Relaxed structures: EuNbO4

In EuNbO4, one Eu atom in 4 was replaced by Ti or Hf. All runs used one cell of 24 atoms, in which the atoms and the lattice relaxed.

EuNbO4 (C2/c), spin-polarized, relaxed in PBEsol:
{"group": "C2/c", "cell": {"a": 7.08, "b": 11.019, "c": 5.099, "beta": 130.86}, "sites": [["Eu", "4e", 0, 0.1291, 0.25], ["Nb", "4e", 0, 0.3962, 0.75], ["O", "8f", 0.1562, 0.2894, 0.6638], ["O", "8f", 0.2399, 0.4699, 0.2021]]}

Ti substituting for Eu in EuNbO4 (C2/c), 1 in 4, spin-polarized, relaxed in PBEsol:
24
Lattice="-0.1012 -5.468 -3.6452 -0.1012 5.468 -3.6452 7.1825 0 -0.1566" pbc="T T T"
O 4.317 -0.247 -6.739
Nb 2.516 1.321 -6.438
O 0.716 -0.247 -6.137
O 2.245 -2.325 -5.071
O 6.458 -2.454 -4.713
Eu 4.309 -1.378 -4.67
O 2.836 0.619 -4.665
O 5.858 3.014 -4.674
Nb 0.792 -1.309 -4.561
Eu 0.825 4.09 -4.56
O 6.065 0.241 -4.362
O 2.889 3.143 -4.159
O 0.764 2.094 -3.072
O 4.084 -3.023 -2.971
O 1.255 -0.393 -3.007
Eu 6.209 -4.09 -2.871
Nb 6.209 1.358 -2.871
Ti 2.618 1.356 -2.793
O 1.151 -3.023 -2.614
O 3.98 -0.393 -2.579
O 4.471 2.094 -2.514
O 6.353 0.241 -1.38
Nb 4.443 -1.309 -1.024
O 2.399 0.619 -0.921

Hf substituting for Eu in EuNbO4 (C2/c), 1 in 4, spin-polarized, relaxed in PBEsol:
24
Lattice="-0.0125 -5.4744 -3.5459 -0.0125 5.4744 -3.5459 7.576 0 -0.3401" pbc="T T T"
O 4.894 -0.379 -6.762
Eu 6.607 1.33 -6.503
O 0.744 -0.379 -5.903
O 2.654 -2.431 -4.858
O 3.145 0.543 -4.772
O 6.857 -2.4 -4.73
O 6.369 3.074 -4.73
Eu 4.721 -1.326 -4.627
Nb 4.652 3.922 -4.626
Nb 0.999 -1.553 -4.494
O 6.359 0.376 -4.349
O 2.997 3.043 -4.262
O 1.433 -0.391 -3.096
Nb 6.62 1.552 -2.957
O 4.471 -3.024 -2.921
O 0.854 2.241 -2.872
Nb 2.832 -3.953 -2.787
Hf 2.832 1.341 -2.787
O 1.193 -3.024 -2.653
O 4.81 2.241 -2.702
O 4.23 -0.391 -2.478
O 6.88 0.376 -1.565
Eu 0.942 -1.326 -0.947
O 2.519 0.543 -0.802
